Relaxed structures: MgTe

One point defect at a time was put into MgTe: Te vacancy; Mg vacancy; Mg interstitial. The perfect cell has 36 atoms. Its lattice was held, and the atoms relaxed.

A neutral Te vacancy in MgTe (P63mc), 36-atom cell, relaxed in PBE (VASP):
{"group": "R3m", "cell": {"a": 13.822, "c": 22.497}, "sites": [["Mg", "3a", 0, 0, 0.2214], ["Mg", "3a", 0, 0, 0.5559], ["Mg", "3a", 0, 0, 0.9119], ["Mg", "9b", 0.1999, 0.0999, 0.0477], ["Mg", "9b", 0.2207, 0.1103, 0.7254], ["Mg", "9b", 0.2219, 0.4438, 0.0549], ["Mg", "18c", 0.0022, 0.3347, 0.8876], ["Te", "3a", 0, 0, 0.3469], ["Te", "3a", 0, 0, 0.6817], ["Te", "9b", 0.2152, 0.1076, 0.8526], ["Te", "9b", 0.2187, 0.1094, 0.1751], ["Te", "9b", 0.222, 0.111, 0.514], ["Te", "18c", 0.0033, 0.3358, 0.6807]]}

A neutral Mg vacancy in MgTe (P63mc), 36-atom cell, spin-polarized, relaxed in PBE (VASP):
{"group": "R3m", "cell": {"a": 13.822, "c": 22.497}, "sites": [["Mg", "3a", 0, 0, 0.2214], ["Mg", "3a", 0, 0, 0.5564], ["Mg", "9b", 0.2195, 0.1097, 0.053], ["Mg", "9b", 0.2216, 0.1108, 0.7241], ["Mg", "9b", 0.2218, 0.1109, 0.3887], ["Mg", "18c", 0.0008, 0.335, 0.5555], ["Te", "3a", 0, 0, 0.0083], ["Te", "3a", 0, 0, 0.347], ["Te", "3a", 0, 0, 0.6816], ["Te", "9b", 0.2201, 0.1101, 0.8493], ["Te", "9b", 0.2213, 0.1107, 0.1794], ["Te", "9b", 0.2218, 0.1109, 0.5143], ["Te", "18c", 0.0001, 0.3341, 0.0145]]}

A neutral Mg interstitial in MgTe (P63mc), 36-atom cell, relaxed in PBE (VASP):
{"group": "R3m", "cell": {"a": 13.822, "c": 22.497}, "sites": [["Mg", "3a", 0, 0, 0.7305], ["Mg", "9b", 0.1083, 0.2166, 0.5014], ["Mg", "9b", 0.1083, 0.5542, 0.4998], ["Mg", "9b", 0.1108, 0.2216, 0.1667], ["Mg", "9b", 0.219, 0.1095, 0.9988], ["Mg", "9b", 0.2215, 0.1107, 0.6649], ["Mg", "9b", 0.2215, 0.1108, 0.3332], ["Te", "9b", 0.1062, 0.5531, 0.2923], ["Te", "9b", 0.1098, 0.5549, 0.6247], ["Te", "9b", 0.1109, 0.2219, 0.2919], ["Te", "9b", 0.2191, 0.4383, 0.4595], ["Te", "9b", 0.221, 0.1105, 0.1245], ["Te", "9b", 0.2217, 0.4434, 0.1251]]}
